Relaxed structures: Ta3ZrW2

A uniaxial stress strained Ta3ZrW2 along [001]. Positive strain is tensile. The atoms and the rest of the lattice relaxed, so that the only stress is the imposed one.

Ta3ZrW2 (P4/mmm), relaxed in LDA (VASP):
{"group": "P4/mmm", "cell": {"a": 3.213, "c": 10.02}, "sites": [["Ta", "1a", 0, 0, 0], ["Ta", "2g", 0, 0, 0.3116], ["W", "2h", 0.5, 0.5, 0.1619], ["Zr", "1d", 0.5, 0.5, 0.5]]}

Ta3ZrW2 (P4/mmm), relaxed in vdW-DF3-opt1 (Quantum ESPRESSO):
{"group": "P4/mmm", "cell": {"a": 3.238, "c": 10.126}, "sites": [["Ta", "1a", 0, 0, 0], ["Ta", "2g", 0, 0, 0.3105], ["W", "2h", 0.5, 0.5, 0.1615], ["Zr", "1d", 0.5, 0.5, 0.5]]}

Ta3ZrW2 (P4/mmm), +1% uniaxial strain along [001], relaxed in r2SCAN (our DFT code):
{"group": "P4/mmm", "cell": {"a": 3.247, "c": 10.286}, "sites": [["Ta", "1a", 0, 0, 0], ["Ta", "2g", 0, 0, 0.3071], ["W", "2h", 0.5, 0.5, 0.1601], ["Zr", "1d", 0.5, 0.5, 0.5]]}

Ta3ZrW2 (P4/mmm), +1% uniaxial strain along [001], relaxed in PBEsol (our DFT code):
{"group": "P4/mmm", "cell": {"a": 3.222, "c": 10.196}, "sites": [["Ta", "1a", 0, 0, 0], ["Ta", "2g", 0, 0, 0.3097], ["W", "2h", 0.5, 0.5, 0.1609], ["Zr", "1d", 0.5, 0.5, 0.5]]}

Ta3ZrW2 (P4/mmm), +1% uniaxial strain along [001], relaxed in LDA (VASP):
{"group": "P4/mmm", "cell": {"a": 3.204, "c": 10.12}, "sites": [["Ta", "1a", 0, 0, 0], ["Ta", "2g", 0, 0, 0.3107], ["W", "2h", 0.5, 0.5, 0.1614], ["Zr", "1d", 0.5, 0.5, 0.5]]}

Ta3ZrW2 (P4/mmm), +1% uniaxial strain along [001], relaxed in r2SCAN+SOC (our DFT code):
{"group": "P4/mmm", "cell": {"a": 3.247, "c": 10.283}, "sites": [["Ta", "1a", 0, 0, 0], ["Ta", "2g", 0, 0, 0.3071], ["W", "2h", 0.5, 0.5, 0.1598], ["Zr", "1d", 0.5, 0.5, 0.5]]}

Ta3ZrW2 (P4/mmm), +1% uniaxial strain along [001], relaxed in HSE06 (our DFT code):
{"group": "P4/mmm", "cell": {"a": 3.25, "c": 10.254}, "sites": [["Ta", "1a", 0, 0, 0], ["Ta", "2g", 0, 0, 0.3064], ["W", "2h", 0.5, 0.5, 0.16], ["Zr", "1d", 0.5, 0.5, 0.5]]}

Ta3ZrW2 (P4/mmm), +2% uniaxial strain along [001], relaxed in r2SCAN (our DFT code):
{"group": "P4/mmm", "cell": {"a": 3.237, "c": 10.388}, "sites": [["Ta", "1a", 0, 0, 0], ["Ta", "2g", 0, 0, 0.3063], ["W", "2h", 0.5, 0.5, 0.1594], ["Zr", "1d", 0.5, 0.5, 0.5]]}

Ta3ZrW2 (P4/mmm), +2% uniaxial strain along [001], relaxed in PBEsol (our DFT code):
{"group": "P4/mmm", "cell": {"a": 3.213, "c": 10.297}, "sites": [["Ta", "1a", 0, 0, 0], ["Ta", "2g", 0, 0, 0.3089], ["W", "2h", 0.5, 0.5, 0.1603], ["Zr", "1d", 0.5, 0.5, 0.5]]}

Ta3ZrW2 (P4/mmm), +2% uniaxial strain along [001], relaxed in LDA (VASP):
{"group": "P4/mmm", "cell": {"a": 3.195, "c": 10.22}, "sites": [["Ta", "1a", 0, 0, 0], ["Ta", "2g", 0, 0, 0.3099], ["W", "2h", 0.5, 0.5, 0.1608], ["Zr", "1d", 0.5, 0.5, 0.5]]}

Ta3ZrW2 (P4/mmm), +2% uniaxial strain along [001], relaxed in r2SCAN+SOC (our DFT code):
{"group": "P4/mmm", "cell": {"a": 3.237, "c": 10.385}, "sites": [["Ta", "1a", 0, 0, 0], ["Ta", "2g", 0, 0, 0.3064], ["W", "2h", 0.5, 0.5, 0.1592], ["Zr", "1d", 0.5, 0.5, 0.5]]}

Ta3ZrW2 (P4/mmm), +2% uniaxial strain along [001], relaxed in HSE06 (our DFT code):
{"group": "P4/mmm", "cell": {"a": 3.24, "c": 10.356}, "sites": [["Ta", "1a", 0, 0, 0], ["Ta", "2g", 0, 0, 0.3059], ["W", "2h", 0.5, 0.5, 0.1593], ["Zr", "1d", 0.5, 0.5, 0.5]]}

Ta3ZrW2 (P4/mmm), +3% uniaxial strain along [001], relaxed in r2SCAN (our DFT code):
{"group": "P4/mmm", "cell": {"a": 3.228, "c": 10.489}, "sites": [["Ta", "1a", 0, 0, 0], ["Ta", "2g", 0, 0, 0.3056], ["W", "2h", 0.5, 0.5, 0.1588], ["Zr", "1d", 0.5, 0.5, 0.5]]}

Ta3ZrW2 (P4/mmm), +3% uniaxial strain along [001], relaxed in PBEsol (our DFT code):
{"group": "P4/mmm", "cell": {"a": 3.204, "c": 10.397}, "sites": [["Ta", "1a", 0, 0, 0], ["Ta", "2g", 0, 0, 0.308], ["W", "2h", 0.5, 0.5, 0.1596], ["Zr", "1d", 0.5, 0.5, 0.5]]}

Ta3ZrW2 (P4/mmm), +3% uniaxial strain along [001], relaxed in LDA (VASP):
{"group": "P4/mmm", "cell": {"a": 3.186, "c": 10.32}, "sites": [["Ta", "1a", 0, 0, 0], ["Ta", "2g", 0, 0, 0.3091], ["W", "2h", 0.5, 0.5, 0.1602], ["Zr", "1d", 0.5, 0.5, 0.5]]}

Ta3ZrW2 (P4/mmm), +3% uniaxial strain along [001], relaxed in vdW-DF3-opt1 (Quantum ESPRESSO):
{"group": "P4/mmm", "cell": {"a": 3.212, "c": 10.429}, "sites": [["Ta", "1a", 0, 0, 0], ["Ta", "2g", 0, 0, 0.308], ["W", "2h", 0.5, 0.5, 0.1597], ["Zr", "1d", 0.5, 0.5, 0.5]]}

Ta3ZrW2 (P4/mmm), +3% uniaxial strain along [001], relaxed in r2SCAN+SOC (our DFT code):
{"group": "P4/mmm", "cell": {"a": 3.228, "c": 10.487}, "sites": [["Ta", "1a", 0, 0, 0], ["Ta", "2g", 0, 0, 0.3057], ["W", "2h", 0.5, 0.5, 0.1586], ["Zr", "1d", 0.5, 0.5, 0.5]]}

Ta3ZrW2 (P4/mmm), +3% uniaxial strain along [001], relaxed in HSE06 (our DFT code):
{"group": "P4/mmm", "cell": {"a": 3.23, "c": 10.458}, "sites": [["Ta", "1a", 0, 0, 0], ["Ta", "2g", 0, 0, 0.3053], ["W", "2h", 0.5, 0.5, 0.1586], ["Zr", "1d", 0.5, 0.5, 0.5]]}

Ta3ZrW2 (P4/mmm), +3% uniaxial strain along [001], other dimensions held, relaxed in r2SCAN (our DFT code):
{"group": "P4/mmm", "cell": {"a": 3.256, "c": 10.489}, "sites": [["Ta", "1a", 0, 0, 0], ["Ta", "2g", 0, 0, 0.3045], ["W", "2h", 0.5, 0.5, 0.1587], ["Zr", "1d", 0.5, 0.5, 0.5]]}

Ta3ZrW2 (P4/mmm), +3% uniaxial strain along [001], other dimensions held, relaxed in PBEsol (our DFT code):
{"group": "P4/mmm", "cell": {"a": 3.231, "c": 10.397}, "sites": [["Ta", "1a", 0, 0, 0], ["Ta", "2g", 0, 0, 0.3071], ["W", "2h", 0.5, 0.5, 0.1596], ["Zr", "1d", 0.5, 0.5, 0.5]]}

Ta3ZrW2 (P4/mmm), +3% uniaxial strain along [001], other dimensions held, relaxed in LDA (VASP):
{"group": "P4/mmm", "cell": {"a": 3.213, "c": 10.32}, "sites": [["Ta", "1a", 0, 0, 0], ["Ta", "2g", 0, 0, 0.3081], ["W", "2h", 0.5, 0.5, 0.1601], ["Zr", "1d", 0.5, 0.5, 0.5]]}

Ta3ZrW2 (P4/mmm), +3% uniaxial strain along [001], other dimensions held, relaxed in r2SCAN+SOC (our DFT code):
{"group": "P4/mmm", "cell": {"a": 3.257, "c": 10.487}, "sites": [["Ta", "1a", 0, 0, 0], ["Ta", "2g", 0, 0, 0.3046], ["W", "2h", 0.5, 0.5, 0.1585], ["Zr", "1d", 0.5, 0.5, 0.5]]}

Ta3ZrW2 (P4/mmm), +3% uniaxial strain along [001], other dimensions held, relaxed in HSE06 (our DFT code):
{"group": "P4/mmm", "cell": {"a": 3.261, "c": 10.458}, "sites": [["Ta", "1a", 0, 0, 0], ["Ta", "2g", 0, 0, 0.304], ["W", "2h", 0.5, 0.5, 0.1586], ["Zr", "1d", 0.5, 0.5, 0.5]]}
